Crystal record: SrAu4Sb (F-43m)

The starting structure is a calculated one from the Alexandria database (agm003199348).

Our DFT code relaxed the cell in PBEsol, with our DFT code's soft PAW datasets, plane waves to 420 eV, Gaussian smearing of 0.1 eV. A copy was also relaxed with the hybrid HSE06 (our DFT code).

Computing times, on virtual CPUs of a shared AMD EPYC server
Method | k-points | One run
PBEsol (our DFT code) | 9×9×9 | 27 s on 1 CPU
r2SCAN (our DFT code) | 9×9×9 | 29 s on 1 CPU
mBEEF (VASP) | 9×9×9 | not given
HSE06 (our DFT code) | 7×7×7 | 39 s on 6 CPUs
One run is the wall time to compute the 6-atom cell from scratch, at fixed geometry with those k-points, plus any analysis of its bands, orbitals and charges, which differs between methods.

The plasma energy is the unscreened one, from the bands' slopes on the Fermi surface, which was sampled on a fine grid of its own, and not on the k-mesh. It is not the plasmon's energy, which is shifted by transitions between bands. Among metals that have been measured, Drude fits to optical data mostly come within 10% of such values for simple and noble metals. They are up to about 40% lower for transition metals and their compounds, and lower still for strongly correlated ones. Spin-orbit coupling can matter with Au: in tests on metals with 5d elements, it lowered the plasma energy by 5% typically and 17% at most. The product ρλ of resistivity and mean free path follows from the Fermi surface alone, which was sampled on a fine grid of its own, and not on the k-mesh. It assumes one mean free path λ for all electrons, and gives neither ρ nor λ by itself. The smaller it is, the less resistivity a thin film's or wire's surfaces add. As a guide to real films it is rough: among metals that have been measured, fits to resistivity against thickness match it for some, and are larger for most, at times tenfold. Spin-orbit coupling can matter with Au: in tests on W and Pt, it raised ρλ by 10 to 25%. HSE06 tends to make a metal's bands too wide and its moments too large, so a GGA is often nearer to measurement.

Method | Formation energy (eV/atom) | Volume per atom (Å³) | Drude plasma energy (mean over directions), in eV | Resistivity times mean free path, ρλ (mean over directions), in 10⁻¹⁶ Ω m²
PBEsol | −0.412 | 20.96 | 3.54 | 22.1
HSE06 | −0.405 | 21.72 | n/a | n/a

It has no band gap in PBEsol, and the states at the Fermi level are mainly Sb p and Au s. It has none in HSE06 either.

At 0 K, PBEsol finds no imaginary vibration in a supercell of 48 atoms.

The crystal is cubic (F-43m). Its primitive cell in POSCAR format:
SrAu4Sb
1.0
0 3.9768 3.9768
3.9768 0 3.9768
3.9768 3.9768 0
Sr Sb Au
1 1 4
Direct
0 0 0
0.75 0.75 0.75
0.3749 0.8753 0.3749
0.3749 0.3749 0.8753
0.3749 0.3749 0.3749
0.8753 0.3749 0.3749